Computed properties of Sr3HfNb2S9 (Cmmm)

This crystal was modelled from Pb3HfTi2O9 (Cmmm; itself made from PbTiO3 by substitution) by replacing O by S, then replacing Ti by Sn, then replacing Pb by Sr, then replacing Sn by Nb.

Method
Structure relaxed by PBEsol in the program GPAW. Relaxed separately: the machine-learned potential PET-OMAD-S and TPSS (VASP).

Computing times, on virtual CPUs of a shared server
Method | k-points | One run
PBEsol (GPAW) | 5×5×6 | 4.6 min on 8 CPUs
TPSS (VASP) | 5×5×6 | not given
HSE06 (VASP) | 3×3×3 | not given
PET-OMAD-S | n/a | under 1 s on 1 CPU
One run is the wall time to compute the 15-atom cell from scratch, at fixed geometry with those k-points, plus any analysis of its bands, orbitals and charges, which differs between methods.

A machine-learned potential finds that this structure, once disturbed, distorts and gains at least 51 meV per atom. The density of states is a broadened average over interpolated bands, and can be 20% or more from the value at the Fermi level itself. The orbitals' densities at the program's own Fermi level add up to more than the PBEsol density of states. Two such values in three are over 10% too low, and some by half. The formation energy's elemental references include the S8 molecule.

Structure
The crystal is orthorhombic (Cmmm). Its primitive cell in extended XYZ format, in Å:
15
Lattice="3.4091 -10.3128 0 3.4091 10.3128 0 0 0 4.8284" pbc="T T T"
S 1.687 1.756 2.414
S 5.131 1.756 2.414
S 3.409 -6.885 0
S 1.705 -5.156 2.414
S 1.705 5.156 2.414
S 3.409 6.885 0
S 5.131 -1.756 2.414
S 1.687 -1.756 2.414
S 3.409 0 0
Nb 3.409 -6.771 2.414
Nb 3.409 6.771 2.414
Hf 3.409 0 2.414
Sr 0 0 0
Sr 3.409 3.178 0
Sr 3.409 -3.178 0

Properties
Property | Method and value
Formation energy (eV/atom) | PBEsol gives −1.506, PET-OMAD-S gives −1.496
Volume per atom (Å³) | PBEsol gives 22.63, PET-OMAD-S gives 22.61, TPSS gives 23.36
Density of states within 0.4 eV of E_F (states/eV per atom) | PBEsol gives 0.19, TPSS gives 0.20

It has no band gap in PBEsol, and the states at the Fermi level are mainly Nb d and S p.

Stability
At 0 K, PET-OMAD-S finds it unstable, with imaginary vibration at the zone centre (down to 88i cm⁻¹).